Relaxed structures: Ba2FeCu3Ga10

Hydrostatic pressure was applied to Ba2FeCu3Ga10. The atoms and the lattice relaxed at each pressure.

Ba2FeCu3Ga10 (Cm), relaxed in r2SCAN:
{"group": "Cm", "cell": {"a": 10.986, "b": 7.066, "c": 8.285, "beta": 111.98}, "sites": [["Ba", "2a", 0.0014, 0, 0.9979], ["Ba", "2a", 0.496, 0.5, 0.4997], ["Cu", "2a", 0.2309, 0.5, 0.6096], ["Cu", "2a", 0.2324, 0.5, 0.1206], ["Cu", "2a", 0.2666, 0, 0.3784], ["Fe", "2a", 0.2793, 0, 0.8882], ["Ga", "2a", 0.002, 0.5, 0.9969], ["Ga", "2a", 0.4987, 0, 0.5164], ["Ga", "4b", 0.1537, 0.3111, 0.3285], ["Ga", "4b", 0.1682, 0.3049, 0.8333], ["Ga", "4b", 0.3333, 0.1851, 0.6729], ["Ga", "4b", 0.3411, 0.1857, 0.1616]]}

Ba2FeCu3Ga10 (Cm), at 2.5 GPa, relaxed in r2SCAN:
{"group": "Cm", "cell": {"a": 10.811, "b": 7.017, "c": 8.185, "beta": 112.04}, "sites": [["Ba", "2a", 0.0014, 0, 0.9977], ["Ba", "2a", 0.4966, 0.5, 0.5008], ["Cu", "2a", 0.2327, 0.5, 0.6115], ["Cu", "2a", 0.2349, 0.5, 0.1228], ["Cu", "2a", 0.264, 0, 0.3777], ["Fe", "2a", 0.2769, 0, 0.8878], ["Ga", "2a", 0.0023, 0.5, 0.9953], ["Ga", "2a", 0.4983, 0, 0.5113], ["Ga", "4b", 0.1515, 0.3111, 0.3278], ["Ga", "4b", 0.1653, 0.3056, 0.8322], ["Ga", "4b", 0.3358, 0.1855, 0.6739], ["Ga", "4b", 0.3439, 0.1862, 0.1636]]}

Ba2FeCu3Ga10 (Cm), at 2.5 GPa, relaxed in PBEsol:
{"group": "Cm", "cell": {"a": 10.682, "b": 6.987, "c": 8.118, "beta": 112.12}, "sites": [["Ba", "2a", 0.0011, 0, 0.9976], ["Ba", "2a", 0.4972, 0.5, 0.5012], ["Cu", "2a", 0.2348, 0.5, 0.6127], ["Cu", "2a", 0.2374, 0.5, 0.1247], ["Cu", "2a", 0.2619, 0, 0.3771], ["Fe", "2a", 0.2744, 0, 0.8873], ["Ga", "2a", 0.0027, 0.5, 0.9945], ["Ga", "2a", 0.4984, 0, 0.5095], ["Ga", "4b", 0.1496, 0.3102, 0.3267], ["Ga", "4b", 0.1621, 0.3049, 0.8307], ["Ga", "4b", 0.3385, 0.1866, 0.6755], ["Ga", "4b", 0.3459, 0.1871, 0.1648]]}

Ba2FeCu3Ga10 (Cm), at 2.5 GPa, relaxed in HSE06:
{"group": "Cm", "cell": {"a": 10.799, "b": 7.073, "c": 8.203, "beta": 112.09}, "sites": [["Ba", "2a", 0.0027, 0, 0.9968], ["Ba", "2a", 0.4965, 0.5, 0.5021], ["Cu", "2a", 0.2348, 0.5, 0.613], ["Cu", "2a", 0.2385, 0.5, 0.1249], ["Cu", "2a", 0.2595, 0, 0.3742], ["Fe", "2a", 0.2765, 0, 0.8881], ["Ga", "2a", 0.0031, 0.5, 0.9945], ["Ga", "2a", 0.4973, 0, 0.5121], ["Ga", "4b", 0.1484, 0.3126, 0.3271], ["Ga", "4b", 0.1629, 0.3049, 0.8305], ["Ga", "4b", 0.3372, 0.185, 0.6765], ["Ga", "4b", 0.347, 0.1865, 0.163]]}

Ba2FeCu3Ga10 (Cm), at 5 GPa, relaxed in r2SCAN:
{"group": "Cm", "cell": {"a": 10.67, "b": 6.974, "c": 8.101, "beta": 112.08}, "sites": [["Ba", "2a", 0.0014, 0, 0.9974], ["Ba", "2a", 0.4971, 0.5, 0.5015], ["Cu", "2a", 0.2342, 0.5, 0.6125], ["Cu", "2a", 0.2367, 0.5, 0.124], ["Cu", "2a", 0.2622, 0, 0.377], ["Fe", "2a", 0.2748, 0, 0.8873], ["Ga", "2a", 0.0024, 0.5, 0.995], ["Ga", "2a", 0.4983, 0, 0.5095], ["Ga", "4b", 0.1501, 0.3112, 0.3271], ["Ga", "4b", 0.1632, 0.3063, 0.8311], ["Ga", "4b", 0.3376, 0.1857, 0.6746], ["Ga", "4b", 0.3456, 0.1865, 0.1649]]}

Ba2FeCu3Ga10 (Cm), at 5 GPa, relaxed in PBEsol:
{"group": "Cm", "cell": {"a": 10.553, "b": 6.947, "c": 8.034, "beta": 112.14}, "sites": [["Ba", "2a", 0.0011, 0, 0.9975], ["Ba", "2a", 0.4977, 0.5, 0.5017], ["Cu", "2a", 0.2363, 0.5, 0.6136], ["Cu", "2a", 0.2389, 0.5, 0.1254], ["Cu", "2a", 0.2604, 0, 0.3765], ["Fe", "2a", 0.2723, 0, 0.8866], ["Ga", "2a", 0.0026, 0.5, 0.9949], ["Ga", "2a", 0.4984, 0, 0.5082], ["Ga", "4b", 0.1487, 0.3103, 0.3262], ["Ga", "4b", 0.1602, 0.3055, 0.8297], ["Ga", "4b", 0.3401, 0.1867, 0.676], ["Ga", "4b", 0.347, 0.1873, 0.1659]]}

Ba2FeCu3Ga10 (Cm), at 5 GPa, relaxed in HSE06:
{"group": "Cm", "cell": {"a": 10.664, "b": 7.026, "c": 8.112, "beta": 112.09}, "sites": [["Ba", "2a", 0.0025, 0, 0.9966], ["Ba", "2a", 0.4971, 0.5, 0.5028], ["Cu", "2a", 0.2362, 0.5, 0.6139], ["Cu", "2a", 0.2398, 0.5, 0.1257], ["Cu", "2a", 0.2583, 0, 0.3736], ["Fe", "2a", 0.2746, 0, 0.8877], ["Ga", "2a", 0.0031, 0.5, 0.9945], ["Ga", "2a", 0.4975, 0, 0.5106], ["Ga", "4b", 0.1477, 0.3125, 0.3268], ["Ga", "4b", 0.1612, 0.3052, 0.8297], ["Ga", "4b", 0.3385, 0.1852, 0.6766], ["Ga", "4b", 0.348, 0.1868, 0.1642]]}

Ba2FeCu3Ga10 (Cm), at 7.5 GPa, relaxed in r2SCAN:
{"group": "Cm", "cell": {"a": 10.55, "b": 6.935, "c": 8.027, "beta": 112.1}, "sites": [["Ba", "2a", 0.0015, 0, 0.9973], ["Ba", "2a", 0.4975, 0.5, 0.5019], ["Cu", "2a", 0.2356, 0.5, 0.6134], ["Cu", "2a", 0.2382, 0.5, 0.1247], ["Cu", "2a", 0.2608, 0, 0.3764], ["Fe", "2a", 0.2729, 0, 0.8869], ["Ga", "2a", 0.0024, 0.5, 0.9948], ["Ga", "2a", 0.4983, 0, 0.5087], ["Ga", "4b", 0.1492, 0.3113, 0.3266], ["Ga", "4b", 0.1615, 0.3067, 0.8302], ["Ga", "4b", 0.3389, 0.1858, 0.6752], ["Ga", "4b", 0.3468, 0.1867, 0.1659]]}

Ba2FeCu3Ga10 (Cm), at 7.5 GPa, relaxed in PBEsol:
{"group": "Cm", "cell": {"a": 10.442, "b": 6.912, "c": 7.958, "beta": 112.16}, "sites": [["Ba", "2a", 0.0011, 0, 0.9974], ["Ba", "2a", 0.4982, 0.5, 0.5021], ["Cu", "2a", 0.2377, 0.5, 0.6144], ["Cu", "2a", 0.2402, 0.5, 0.1259], ["Cu", "2a", 0.2592, 0, 0.3761], ["Fe", "2a", 0.2704, 0, 0.886], ["Ga", "2a", 0.0025, 0.5, 0.9953], ["Ga", "2a", 0.4985, 0, 0.5071], ["Ga", "4b", 0.1481, 0.3103, 0.3258], ["Ga", "4b", 0.1587, 0.3061, 0.8289], ["Ga", "4b", 0.3414, 0.1868, 0.6764], ["Ga", "4b", 0.3479, 0.1875, 0.1667]]}

Ba2FeCu3Ga10 (Cm), at 7.5 GPa, relaxed in HSE06:
{"group": "Cm", "cell": {"a": 10.549, "b": 6.985, "c": 8.033, "beta": 112.09}, "sites": [["Ba", "2a", 0.0024, 0, 0.9965], ["Ba", "2a", 0.4976, 0.5, 0.5032], ["Cu", "2a", 0.2373, 0.5, 0.6146], ["Cu", "2a", 0.2409, 0.5, 0.1263], ["Cu", "2a", 0.2573, 0, 0.373], ["Fe", "2a", 0.273, 0, 0.8873], ["Ga", "2a", 0.003, 0.5, 0.9947], ["Ga", "2a", 0.4976, 0, 0.5095], ["Ga", "4b", 0.1473, 0.3124, 0.3265], ["Ga", "4b", 0.1598, 0.3056, 0.829], ["Ga", "4b", 0.3395, 0.1853, 0.6767], ["Ga", "4b", 0.3488, 0.187, 0.1652]]}

Ba2FeCu3Ga10 (Cm), at 10 GPa, relaxed in r2SCAN:
{"group": "Cm", "cell": {"a": 10.448, "b": 6.903, "c": 7.959, "beta": 112.12}, "sites": [["Ba", "2a", 0.0015, 0, 0.9972], ["Ba", "2a", 0.4979, 0.5, 0.5023], ["Cu", "2a", 0.2368, 0.5, 0.614], ["Cu", "2a", 0.2393, 0.5, 0.1252], ["Cu", "2a", 0.2598, 0, 0.3759], ["Fe", "2a", 0.2712, 0, 0.8863], ["Ga", "2a", 0.0022, 0.5, 0.9951], ["Ga", "2a", 0.4984, 0, 0.5078], ["Ga", "4b", 0.1485, 0.3113, 0.3262], ["Ga", "4b", 0.1601, 0.3072, 0.8295], ["Ga", "4b", 0.3401, 0.1859, 0.6756], ["Ga", "4b", 0.3477, 0.1869, 0.1668]]}

Ba2FeCu3Ga10 (Cm), at 10 GPa, relaxed in PBEsol:
{"group": "Cm", "cell": {"a": 10.343, "b": 6.881, "c": 7.89, "beta": 112.18}, "sites": [["Ba", "2a", 0.0012, 0, 0.9973], ["Ba", "2a", 0.4986, 0.5, 0.5025], ["Cu", "2a", 0.2389, 0.5, 0.6151], ["Cu", "2a", 0.2414, 0.5, 0.1263], ["Cu", "2a", 0.2582, 0, 0.3757], ["Fe", "2a", 0.2687, 0, 0.8854], ["Ga", "2a", 0.0023, 0.5, 0.9956], ["Ga", "2a", 0.4986, 0, 0.5064], ["Ga", "4b", 0.1476, 0.3104, 0.3255], ["Ga", "4b", 0.1575, 0.3067, 0.8282], ["Ga", "4b", 0.3424, 0.1869, 0.6767], ["Ga", "4b", 0.3485, 0.1876, 0.1675]]}

Ba2FeCu3Ga10 (Cm), at 10 GPa, relaxed in HSE06:
{"group": "Cm", "cell": {"a": 10.448, "b": 6.948, "c": 7.961, "beta": 112.08}, "sites": [["Ba", "2a", 0.0023, 0, 0.9964], ["Ba", "2a", 0.4981, 0.5, 0.5036], ["Cu", "2a", 0.2384, 0.5, 0.6151], ["Cu", "2a", 0.2419, 0.5, 0.1267], ["Cu", "2a", 0.2565, 0, 0.3727], ["Fe", "2a", 0.2714, 0, 0.8868], ["Ga", "2a", 0.0029, 0.5, 0.9951], ["Ga", "2a", 0.4977, 0, 0.5085], ["Ga", "4b", 0.147, 0.3123, 0.3263], ["Ga", "4b", 0.1586, 0.3059, 0.8284], ["Ga", "4b", 0.3405, 0.1854, 0.6769], ["Ga", "4b", 0.3494, 0.1872, 0.166]]}
